Relaxed structures: Ni3Sn

In Ni3Sn, one Ni atom in 18 was replaced by Li or Cd. All runs used one cell of 24 atoms, in which the atoms and the lattice relaxed.

Li substituting for Ni in Ni3Sn (P63/mmc), 1 in 18, relaxed in r2SCAN:
24
Lattice="-2.6306 4.5443 4.2156 -2.6306 -4.5443 4.2156 5.2599 0 4.2148" pbc="T T T"
Ni -0.01 -1.445 3.159
Ni -1.244 0.729 3.165
Ni 1.263 0.73 3.16
Ni -2.631 -3.073 5.269
Sn -0.007 -3.046 5.252
Ni -1.275 -0.743 5.273
Ni 1.266 -0.749 5.261
Ni 4.011 -0.722 5.256
Ni 0.01 1.419 5.278
Sn -2.631 1.512 5.269
Sn 2.636 1.498 5.286
Ni -1.382 3.823 5.282
Ni 1.366 -3.814 7.378
Sn -2.652 -1.506 7.393
Sn 2.651 -1.506 7.36
Li -0.001 -1.365 7.377
Ni -4.018 0.729 7.374
Ni -1.282 0.739 7.372
Ni 1.28 0.739 7.381
Sn -0.001 3.024 7.377
Ni 2.639 3.099 7.379
Ni -1.268 -0.749 9.493
Ni 1.273 -0.743 9.481
Ni -0.011 1.419 9.476

Li substituting for Ni in Ni3Sn (P63/mmc), 1 in 18, relaxed in PBEsol:
24
Lattice="-2.6224 4.5307 4.2002 -2.6224 -4.5307 4.2002 5.2438 0 4.1996" pbc="T T T"
Ni -0.009 -1.441 3.148
Ni 1.259 0.728 3.149
Ni -1.241 0.727 3.154
Sn -0.006 -3.036 5.235
Ni 1.261 -0.745 5.242
Ni 3.998 -0.72 5.238
Ni -2.623 -3.064 5.25
Ni -1.27 -0.74 5.254
Ni 0.009 1.416 5.259
Sn -2.623 1.507 5.25
Sn 2.627 1.495 5.265
Ni -1.377 3.811 5.261
Sn 2.64 -1.501 7.335
Ni -4.004 0.727 7.347
Ni -1.275 0.737 7.345
Ni 1.362 -3.803 7.351
Sn -2.641 -1.501 7.365
Li -0.001 -1.37 7.35
Ni 1.274 0.737 7.355
Sn -0.001 3.016 7.35
Ni 2.63 3.089 7.352
Ni 1.268 -0.74 9.447
Ni -0.011 1.416 9.441
Ni -1.263 -0.745 9.458

Li substituting for Ni in Ni3Sn (P63/mmc), 1 in 18, relaxed in HSE06:
24
Lattice="-2.6274 4.5204 4.2299 -2.6274 -4.5204 4.2299 5.2491 0 4.2263" pbc="T T T"
Ni -0.005 -1.443 3.168
Ni -1.258 0.732 3.18
Ni 1.283 0.752 3.176
Ni -2.628 -3.053 5.287
Sn -0.01 -3.04 5.26
Ni -1.284 -0.756 5.302
Ni 1.271 -0.76 5.285
Ni 3.986 -0.732 5.268
Ni 0.005 1.428 5.295
Sn -2.628 1.498 5.287
Sn 2.63 1.481 5.31
Ni -1.366 3.788 5.302
Ni 1.338 -3.768 7.395
Sn -2.666 -1.502 7.413
Sn 2.659 -1.502 7.388
Li -0.003 -1.339 7.4
Ni -3.998 0.732 7.394
Ni -1.301 0.742 7.399
Ni 1.294 0.742 7.402
Sn -0.003 3.008 7.4
Ni 2.625 3.078 7.403
Ni -1.278 -0.76 9.516
Ni 1.277 -0.756 9.498
Ni -0.012 1.428 9.506

Cd substituting for Ni in Ni3Sn (P63/mmc), 1 in 18, relaxed in r2SCAN:
24
Lattice="-2.6686 4.5477 4.2735 -2.6686 -4.5477 4.2735 5.3342 0 4.2716" pbc="T T T"
Ni 0.035 -1.436 3.191
Ni -1.235 0.712 3.224
Ni 1.295 0.758 3.202
Sn -0.02 -3.102 5.248
Ni -2.669 -3.083 5.342
Ni -1.321 -0.754 5.309
Ni 1.315 -0.762 5.289
Ni 4.078 -0.732 5.317
Sn -2.669 1.511 5.342
Ni 0.016 1.412 5.35
Sn 2.685 1.445 5.434
Ni -1.413 3.816 5.365
Sn 2.795 -1.524 7.443
Ni -1.363 0.813 7.444
Ni 1.37 -3.789 7.48
Sn -2.799 -1.524 7.512
Cd -0.002 -1.329 7.478
Ni -4.103 0.712 7.459
Ni 1.359 0.813 7.511
Sn -0.002 3.035 7.478
Ni 2.63 3.112 7.491
Ni 1.317 -0.754 9.646
Ni -0.02 1.412 9.605
Ni -1.318 -0.762 9.666

Cd substituting for Ni in Ni3Sn (P63/mmc), 1 in 18, relaxed in PBEsol:
24
Lattice="-2.6599 4.5352 4.2558 -2.6599 -4.5352 4.2558 5.3162 0 4.2536" pbc="T T T"
Ni 0.035 -1.433 3.178
Ni -1.232 0.71 3.211
Ni 1.291 0.756 3.188
Sn -0.019 -3.092 5.227
Ni -2.66 -3.073 5.32
Ni 1.308 -0.758 5.27
Ni -1.314 -0.75 5.289
Ni 4.064 -0.729 5.296
Ni 0.015 1.412 5.328
Sn -2.66 1.507 5.32
Ni -1.408 3.807 5.341
Sn 2.675 1.443 5.41
Ni 1.365 -3.779 7.449
Sn 2.782 -1.519 7.413
Cd -0.002 -1.338 7.446
Ni -4.089 0.71 7.428
Ni -1.352 0.805 7.414
Sn -0.002 3.028 7.446
Sn -2.786 -1.519 7.48
Ni 1.348 0.805 7.479
Ni 2.621 3.102 7.459
Ni -1.312 -0.758 9.623
Ni 1.31 -0.75 9.604
Ni -0.019 1.412 9.565

Cd substituting for Ni in Ni3Sn (P63/mmc), 1 in 18, relaxed in HSE06:
24
Lattice="-2.6638 4.526 4.2891 -2.6638 -4.526 4.2891 5.3243 0 4.2871" pbc="T T T"
Ni 0.039 -1.436 3.201
Ni -1.254 0.719 3.238
Ni 1.312 0.778 3.218
Sn -0.022 -3.094 5.264
Ni -1.329 -0.767 5.336
Ni 1.326 -0.775 5.315
Ni 4.052 -0.745 5.335
Ni -2.664 -3.066 5.361
Ni 0.013 1.42 5.371
Sn -2.664 1.498 5.361
Ni -1.392 3.781 5.385
Sn 2.682 1.432 5.456
Ni 1.348 -3.748 7.502
Sn -2.808 -1.521 7.534
Sn 2.804 -1.521 7.475
Cd -0.002 -1.305 7.505
Ni -4.074 0.719 7.484
Ni -1.379 0.819 7.474
Ni 1.375 0.819 7.535
Sn -0.002 3.025 7.505
Ni 2.621 3.09 7.519
Ni -0.017 1.42 9.638
Ni -1.329 -0.775 9.694
Ni 1.325 -0.767 9.673
